Crystal record: KY2AgO4 (C2/m)

The starting structure is that of KLaO2 (R-3m), with La replaced by Y and half of the K replaced by Ag in one ordered arrangement.

Method
The geometry is from PBEsol (Quantum ESPRESSO, 50 Ry cutoff) under symmetry constraints. Single-point runs followed with the hybrid HSE06@PBE (GPAW).

Computing times, on virtual CPUs of a shared server
Method | k-points | One run
PBEsol (Quantum ESPRESSO) | 7×7×4 | 3 min on 4 CPUs
HSE06@PBE (GPAW) | 4×4×2 | not given
One run is the wall time to compute the 8-atom cell from scratch, at fixed geometry with those k-points, plus any analysis of its bands, orbitals and charges, which differs between methods.

Properties
Property | Method and value
Band gap (eV) | PBEsol gives 2.03, HSE06@PBE gives 3.63
Formation energy (eV/atom) | PBEsol gives −2.501
Volume per atom (Å³) | PBEsol gives 14.81
Bulk modulus (GPa) | PBEsol gives 98
Harmonic-mean electron mass (m_e) | PBEsol gives 0.441
Harmonic-mean hole mass (m_e) | PBEsol gives 1.80
Shear modulus (GPa) | PBEsol gives 30

In PBEsol the gap is indirect; the valence edge is mainly O p and Ag d. The machine-learned potential MACE-MPA-0 has no result, as it relaxes the parent to another structure.

Stability
At 0 K, PBEsol finds it unstable, with imaginary vibration at the zone centre (down to 32i cm⁻¹).

Structure
The crystal is monoclinic (C2/m). Its primitive cell in POSCAR format:
KY2AgO4
1.0
5.892 -1.7143 -0.0257
5.892 1.7143 -0.0257
-1.0514 0 5.8702
O K Y Ag
4 1 2 1
Direct
0.1545 0.1545 0.3813
0.3476 0.3476 0.1167
0.6524 0.6524 0.8833
0.8455 0.8455 0.6187
0.5 0.5 0.5
0.7464 0.7464 0.2465
0.2536 0.2536 0.7535
0 0 0

K has 6 O at 2.64 to 2.69 Å; Y has 6 O at 2.25 to 2.31 Å; Ag has 6 O at 2.64 to 2.66 Å.